B3BiAsSb (P3m1)

B3BiAsSb was derived from B3PAsSb (P3m1; itself made from BP by substitution) by replacing P by Bi.

How was it computed?
Structure relaxed by PBEsol in the program VASP. Also run on that structure: the hybrid HSE06@PBE (GPAW) and GLLB-SC (GPAW). Relaxed separately: the machine-learned potential PET-OMat-S.

Computing times, on virtual CPUs of a shared server
Method | k-points | One run
PBEsol (VASP) | 8×8×3 | not given
GLLB-SC (GPAW) | 8×8×3 | 49 s on 2 CPUs
HSE06@PBE (GPAW) | 5×5×2 | 58 s on 2 CPUs
PET-OMat-S | n/a | under 1 s on 1 CPU
One run is the wall time to compute the 6-atom cell from scratch, at fixed geometry with those k-points, plus any analysis of its bands, orbitals and charges, which differs between methods.

The HSE06@PBE k-mesh misses a band edge, which was reached by a step of 0.23 eV along the PBEsol bands. Spin-orbit coupling is left out of the properties listed below, though the crystal holds Bi. In PBEsol, the conduction edge lies off the points of symmetry and was only roughly located, which at times puts the electron mass 10% or more off.

Where are the atoms?
The crystal is trigonal (P3m1). Its primitive cell in POSCAR format:
B3BiAsSb
1.0
1.8258 -3.1623 0
-3.6515 0 0
0 0 -8.9526
B Bi As Sb
3 1 1 1
Direct
0 0 0.9792
0.6667 0.3333 0.6792
0.3333 0.6667 0.3396
0.3333 0.6667 0.0763
0 0 0.7509
0.6667 0.3333 0.4247

Bi has 4 B at 2.28 to 2.36 Å.

What does the calculation predict?
Property | Method and value
Band gap (eV) | PBEsol gives 0.39, HSE06@PBE gives 1.02, GLLB-SC gives 0.62
Formation energy (eV/atom) | PBEsol gives 0.467, PET-OMat-S gives 0.495
Volume per atom (Å³) | PBEsol gives 17.23, PET-OMat-S gives 17.80
Bulk modulus (GPa) | PBEsol gives 104, PET-OMat-S gives 97
Harmonic-mean electron mass (m_e) | PBEsol gives 0.294, GLLB-SC gives 0.166
Harmonic-mean hole mass (m_e) | PBEsol gives 0.19, GLLB-SC gives 0.19
Shear modulus (GPa) | PBEsol gives 84, PET-OMat-S gives 75

In PBEsol the gap is indirect; the valence edge is mainly B p and Bi p.

What is known of its stability?
At 0 K, PBEsol finds no imaginary vibration at the zone centre. In PBEsol it is unstable against its elements.